Mg3Ni5PdSb3 (Imm2)

Mg3Ni5PdSb3 was built from MgPd2Sb (Fm-3m) by replacing 83.3% of the Pd by Ni in an ordered pattern.

The geometry is from r2SCAN (our DFT code, 500 eV cutoff) under symmetry constraints. Values from PBEsol (our DFT code), the machine-learned potential MACE-MPA-0 and GAM (VASP) follow a separate relaxation.

Computing times, on virtual CPUs of a shared AMD EPYC server
Method | k-points | One run
r2SCAN (our DFT code) | 7×7×7 | 3 min on 1 CPU
PBEsol (our DFT code) | 7×7×7 | 2.9 min on 1 CPU
GAM (VASP) | 7×7×7 | not given
r2SCAN (our DFT code, second run) | 7×7×7 | 2.2 min on 1 CPU
MACE-MPA-0 | n/a | under 1 s on 1 CPU
PBEsol+DMFT (w2dynamics) | 8×8×8 | not given
One run is the wall time to compute the 12-atom cell from scratch, at fixed geometry with those k-points, plus any analysis of its bands, orbitals and charges, which differs between methods. DMFT's k-points and times are for primitive cells, which can have fewer atoms, and one run covers its bands and all the iterations of its loop.

The properties listed below are for a state with no moment on Ni. GAM is a nonseparable gradient functional of the Minnesota family, made for molecules, including those with transition metals. The density of states is a broadened average over interpolated bands, and can be 20% or more from the value at the Fermi level itself.

Property | r2SCAN | PBEsol | MACE-MPA-0 | GAM
Formation energy (eV/atom) | −0.253 | −0.298 | −0.292 | −0.309
Volume per atom (Å³) | 14.77 | 14.63 | 15.32 | 15.03
Bulk modulus (GPa) | n/a | 121 | 108 | n/a
Density of states within 0.4 eV of E_F (states/eV per atom) | 0.42 | 0.44 | n/a | 0.45
Shear modulus (GPa) | n/a | 40 | 31 | n/a
Debye temperature from elasticity (K) | n/a | 307 | 274 | n/a

It has no band gap in r2SCAN, and the states at the Fermi level are mainly Ni d and Sb p. Dynamical mean-field theory (PBEsol+DMFT in w2dynamics; U = 8.5 eV and J = 0.93 eV on Ni d; a static U of 2 eV on Sb p) describes the paramagnet at 600 K. Such results depend on U and J, and some true Mott insulators stay metals. The paramagnet is a Fermi liquid. It has a mass enhancement of 1.2 and no large unscreened d moment.

At 0 K, r2SCAN finds no imaginary vibration at the zone centre. Its r2SCAN energy of mixing from MgPd2Sb and MgNi2Sb in the Fm-3m structure is +14 meV/atom.

The crystal is orthorhombic, Imm2 (No. 44), with a = 4.355 Å, b = 13.060 Å, c = 6.233 Å. Its sites are Mg 4d (0, 0.1649, 0.998), 2b (0, 1/2, 0.003); Ni 4d (0, 0.3336, 0.762), 2a (0, 0, 0.739), 4d (0, 0.3320, 0.240); Pd 2a (0, 0, 0.259); Sb 4d (0, 0.1742, 0.507), 2b (0, 1/2, 0.483).